Computed properties of Zr3Ru2Si4 (C2/m)

The starting structure is a calculated one from the Alexandria database (agm003338050).

Our DFT code relaxed the cell in r2SCAN, with our DFT code's soft PAW datasets, plane waves to 500 eV, Gaussian smearing of 0.1 eV. That geometry also served for the hybrid HSE06 (our DFT code). A copy was also relaxed with PBEsol (our DFT code) and the machine-learned potential PET-MAD-S 1.6.

Computing times, on virtual CPUs of a shared AMD EPYC server
Method | k-points | One run
r2SCAN (our DFT code) | 9×9×5 | 1.8 min on 1 CPU
r2SCAN (VASP) | 9×9×5 | not given
PBEsol (our DFT code) | 9×9×5 | 52 s on 1 CPU
mBEEF (VASP) | 9×9×5 | not given
r2SCAN (our DFT code, second run) | 9×9×5 | 73 s on 1 CPU
HSE06 (our DFT code) | 9×9×5 | 76 s on 8 CPUs
HSE12 (our DFT code) | 9×9×5 | 79 s on 8 CPUs
PET-MAD-S 1.6 | n/a | under 1 s on 1 CPU
One run is the wall time to compute the 9-atom cell from scratch, at fixed geometry with those k-points, plus any analysis of its bands, orbitals and charges, which differs between methods.

HSE06 tends to make a metal's bands too wide and its moments too large, so a GGA is often nearer to measurement. The density of states is a broadened average over interpolated bands, and can be 20% or more from the value at the Fermi level itself.

data_Zr3Ru2Si4
_symmetry_space_group_name_H-M 'C2/m'
_symmetry_Int_Tables_number 12
_cell_length_a 10.174
_cell_length_b 4.016
_cell_length_c 7.715
_cell_angle_alpha 90
_cell_angle_beta 110.31
_cell_angle_gamma 90
loop_
_atom_site_label
_atom_site_fract_x
_atom_site_fract_y
_atom_site_fract_z
Si1 0.086 0 0.4055
Si2 0.7184 0 0.0705
Zr1 0 0 0
Zr2 0.3763 0 0.3036
Ru1 0.3155 0 0.6436

At 0 K, PBEsol finds no imaginary vibration at the zone centre.

Property | r2SCAN | HSE06 | PBEsol | PET-MAD-S 1.6
Formation energy (eV/atom) | −0.881 | n/a | −0.890 | −0.903
Volume per atom (Å³) | 16.43 | n/a | 16.13 | 16.36
Bulk modulus (GPa) | n/a | n/a | 172 | 156
Density of states at E_F (states/eV per atom) | 0.45 | 0.34 | 0.48 | n/a
Shear modulus (GPa) | n/a | n/a | 90 | 75
Debye temperature from elasticity (K) | n/a | n/a | 480 | 439
Highest phonon at Γ (cm⁻¹) | n/a | n/a | 450 | 437

It has no band gap in r2SCAN, and the states at the Fermi level are mainly Zr d and Ru d. It has none in HSE06 or HSE12 either.